Relaxed structures: CsBe2BO3F2

In CsBe2BO3F2, every Cs atom was replaced by K or Rb. Each began in the structure of CsBe2BO3F2, and the atoms and the lattice relaxed within its symmetry.

CsBe2BO3F2 (R32), relaxed in PBE (VASP):
{"group": "R32", "cell": {"a": 4.493, "c": 21.88}, "sites": [["B", "3b", 0, 0, 0.5], ["Be", "6c", 0, 0, 0.1922], ["Cs", "3a", 0, 0, 0], ["F", "6c", 0, 0, 0.2633], ["O", "9e", 0, 0.6922, 0.5]]}

KBe2BO3F2 (R32), relaxed in PBE (VASP):
{"group": "R32", "cell": {"a": 4.459, "c": 19.493}, "sites": [["B", "3b", 0, 0, 0.5], ["Be", "6c", 0, 0, 0.1963], ["F", "6c", 0, 0, 0.2756], ["K", "3a", 0, 0, 0], ["O", "9e", 0, 0.6907, 0.5]]}

RbBe2BO3F2 (R32), relaxed in PBE (VASP):
{"group": "R32", "cell": {"a": 4.475, "c": 20.515}, "sites": [["B", "3b", 0, 0, 0.5], ["Be", "6c", 0, 0, 0.1944], ["F", "6c", 0, 0, 0.2699], ["O", "9e", 0, 0.6914, 0.5], ["Rb", "3a", 0, 0, 0]]}

RbBe2BO3F2 (R32), held on the lattice of CsBe2BO3F2, relaxed in PBE (VASP):
{"group": "R32", "cell": {"a": 4.493, "c": 21.88}, "sites": [["B", "3b", 0, 0, 0.5], ["Be", "6c", 0, 0, 0.193], ["F", "6c", 0, 0, 0.2646], ["O", "9e", 0, 0.6918, 0.5], ["Rb", "3a", 0, 0, 0]]}
